Crystal record: TiMo3S2Te6 (P3m1)

The starting structure is that of MoTe2 (P6_3/mmc), with 1/4 of the Mo replaced by Ti and 1/4 of the Te replaced by S in one ordered arrangement.

How was it computed?
The geometry is from r2SCAN+rVV10 (VASP, 450 eV cutoff) under symmetry constraints. Single-point runs followed with the hybrid HSE06 (VASP) and the hybrid M06-SX (VASP). Values from rev-vdW-DF2 (Quantum ESPRESSO) follow a separate relaxation.

Computing times, on virtual CPUs of a shared AMD EPYC server
Method | k-points | One run
r2SCAN+rVV10 (VASP) | 11×11×1 | not given
rev-vdW-DF2 (Quantum ESPRESSO) | 11×11×1 | 2.5 min on 8 CPUs
MVS (VASP) | 11×11×1 | not given
rSCAN (VASP) | 11×11×1 | not given
M06-SX (VASP) | 10×10×1 | not given
HSE06 (VASP) | 10×10×1 | not given
One run is the wall time to compute the 12-atom cell from scratch, at fixed geometry with those k-points, plus any analysis of its bands, orbitals and charges, which differs between methods. M06-SX (VASP) takes its exact exchange from every second k-point along each axis. HSE06 (VASP) takes its exact exchange from every second k-point along each axis.

The formation energy's elemental references include the S8 molecule. HSE06 tends to make a metal's bands too wide and its moments too large, so a GGA is often nearer to measurement. M06-SX tends to make a metal's bands too wide and its moments too large, so a GGA is often nearer to measurement. M06-SX is a screened hybrid meta-GGA of the Minnesota family, meant for both molecules and solids. The density of states is a broadened average over interpolated bands, and can be 20% or more from the value at the Fermi level itself.

Where are the atoms?
Trigonal, P3m1 (No. 156), with a = 3.480 Å, c = 27.419 Å
S 1b (1/3, 2/3, 0.3208), 1c (2/3, 1/3, 0.5581)
Ti 1b (1/3, 2/3, 0.1344)
Mo 1c (2/3, 1/3, 0.3727), 1b (1/3, 2/3, 0.6102), 1c (2/3, 1/3, 0.8723)
Te 1c (2/3, 1/3, 0.0665), 1c (2/3, 1/3, 0.2022), 1b (1/3, 2/3, 0.4402), 1b (1/3, 2/3, 0.8060), 1c (2/3, 1/3, 0.6775), 1b (1/3, 2/3, 0.9389)

What does the calculation predict?
Property | Method and value
Formation energy (eV/atom) | r2SCAN+rVV10 gives −0.514, rev-vdW-DF2 gives −0.450
Volume per atom (Å³) | r2SCAN+rVV10 gives 23.96, rev-vdW-DF2 gives 23.72
Density of states within 0.4 eV of E_F (states/eV per atom) | r2SCAN+rVV10 gives 0.26, HSE06 gives 0.14, rev-vdW-DF2 gives 0.36, M06-SX gives 0.12

It has no band gap in r2SCAN+rVV10, and the states at the Fermi level are mainly Ti d, Te p and Mo d. It has none in M06-SX or HSE06 either.